Relaxed structures: LiSrBi

In LiSrBi, one Li atom in 8 was replaced by Zn or Cd. All runs used one cell of 24 atoms, in which the atoms and the lattice relaxed.

LiSrBi (P4/nmm), relaxed in r2SCAN+SOC (our DFT code):
{"group": "P4/nmm", "origin": 2, "cell": {"a": 4.825, "c": 7.568}, "sites": [["Bi", "2c", 0.25, 0.25, 0.776], ["Li", "2a", 0.25, 0.75, 0], ["Sr", "2c", 0.25, 0.25, 0.3206]]}

Zn substituting for Li in LiSrBi (P4/nmm), 1 in 8, relaxed in r2SCAN (our DFT code):
{"group": "I-4m2", "cell": {"a": 9.671, "c": 15.071}, "sites": [["Bi", "8i", 0, 0.2498, 0.6131], ["Bi", "8i", 0, 0.2517, 0.1112], ["Li", "2b", 0, 0, 0.5], ["Li", "4f", 0, 0.5, 0.5018], ["Li", "8g", 0.2477, 0.2477, 0.5], ["Sr", "8i", 0, 0.2486, 0.8423], ["Sr", "8i", 0, 0.2492, 0.3398], ["Zn", "2a", 0, 0, 0]]}

Zn substituting for Li in LiSrBi (P4/nmm), 1 in 8, relaxed in PBEsol (our DFT code):
{"group": "I-4m2", "cell": {"a": 9.559, "c": 14.912}, "sites": [["Bi", "8i", 0, 0.2498, 0.6131], ["Bi", "8i", 0, 0.2512, 0.1112], ["Li", "2b", 0, 0, 0.5], ["Li", "4f", 0, 0.5, 0.5019], ["Li", "8g", 0.2479, 0.2479, 0.5], ["Sr", "8i", 0, 0.2487, 0.34], ["Sr", "8i", 0, 0.2489, 0.8418], ["Zn", "2a", 0, 0, 0]]}

Zn substituting for Li in LiSrBi (P4/nmm), 1 in 8, relaxed in r2SCAN+SOC (our DFT code):
{"group": "I-4m2", "cell": {"a": 9.651, "c": 15.109}, "sites": [["Bi", "8i", 0, 0.2499, 0.6131], ["Bi", "8i", 0, 0.2524, 0.1115], ["Li", "2b", 0, 0, 0.5], ["Li", "4f", 0, 0.5, 0.5019], ["Li", "8g", 0.2478, 0.2478, 0.5], ["Sr", "8i", 0, 0.2483, 0.8418], ["Sr", "8i", 0, 0.2491, 0.3392], ["Zn", "2a", 0, 0, 0]]}

Zn substituting for Li in LiSrBi (P4/nmm), 1 in 8, relaxed in LDA (SIESTA):
{"group": "I-4m2", "cell": {"a": 9.442, "c": 14.66}, "sites": [["Bi", "8i", 0, 0.2497, 0.6132], ["Bi", "8i", 0, 0.2513, 0.1123], ["Li", "2b", 0, 0, 0.5], ["Li", "4f", 0, 0.5, 0.5019], ["Li", "8g", 0.2484, 0.2484, 0.5], ["Sr", "8i", 0, 0.2494, 0.3411], ["Sr", "8i", 0, 0.2495, 0.8419], ["Zn", "2a", 0, 0, 0]]}

Cd substituting for Li in LiSrBi (P4/nmm), 1 in 8, relaxed in r2SCAN (our DFT code):
{"group": "I-4m2", "cell": {"a": 9.677, "c": 15.287}, "sites": [["Bi", "8i", 0, 0.251, 0.6117], ["Bi", "8i", 0, 0.2564, 0.1164], ["Cd", "2a", 0, 0, 0], ["Li", "2b", 0, 0, 0.5], ["Li", "4f", 0, 0.5, 0.5009], ["Li", "8g", 0.2494, 0.2494, 0], ["Sr", "8i", 0, 0.2478, 0.3407], ["Sr", "8i", 0, 0.2503, 0.8383]]}

Cd substituting for Li in LiSrBi (P4/nmm), 1 in 8, relaxed in PBEsol (our DFT code):
{"group": "I-4m2", "cell": {"a": 9.565, "c": 15.126}, "sites": [["Bi", "8i", 0, 0.2513, 0.6113], ["Bi", "8i", 0, 0.2561, 0.1167], ["Cd", "2a", 0, 0, 0], ["Li", "2b", 0, 0, 0.5], ["Li", "4f", 0, 0.5, 0.5008], ["Li", "8g", 0.2485, 0.2485, 0], ["Sr", "8i", 0, 0.2467, 0.3413], ["Sr", "8i", 0, 0.2505, 0.8377]]}

Cd substituting for Li in LiSrBi (P4/nmm), 1 in 8, relaxed in r2SCAN+SOC (our DFT code):
{"group": "I-4m2", "cell": {"a": 9.655, "c": 15.33}, "sites": [["Bi", "8i", 0, 0.2511, 0.6117], ["Bi", "8i", 0, 0.2571, 0.1168], ["Cd", "2a", 0, 0, 0], ["Li", "2b", 0, 0, 0.5], ["Li", "4f", 0, 0.5, 0.5009], ["Li", "8g", 0.2491, 0.2491, 0], ["Sr", "8i", 0, 0.2476, 0.3401], ["Sr", "8i", 0, 0.2499, 0.8378]]}

Cd substituting for Li in LiSrBi (P4/nmm), 1 in 8, relaxed in LDA (SIESTA):
{"group": "I-4m2", "cell": {"a": 9.452, "c": 14.844}, "sites": [["Bi", "8i", 0, 0.2516, 0.6111], ["Bi", "8i", 0, 0.2568, 0.1184], ["Cd", "2a", 0, 0, 0], ["Li", "2b", 0, 0, 0.5], ["Li", "4f", 0, 0.5, 0.5005], ["Li", "8g", 0.2468, 0.2468, 0], ["Sr", "8i", 0, 0.2466, 0.3432], ["Sr", "8i", 0, 0.2503, 0.8383]]}
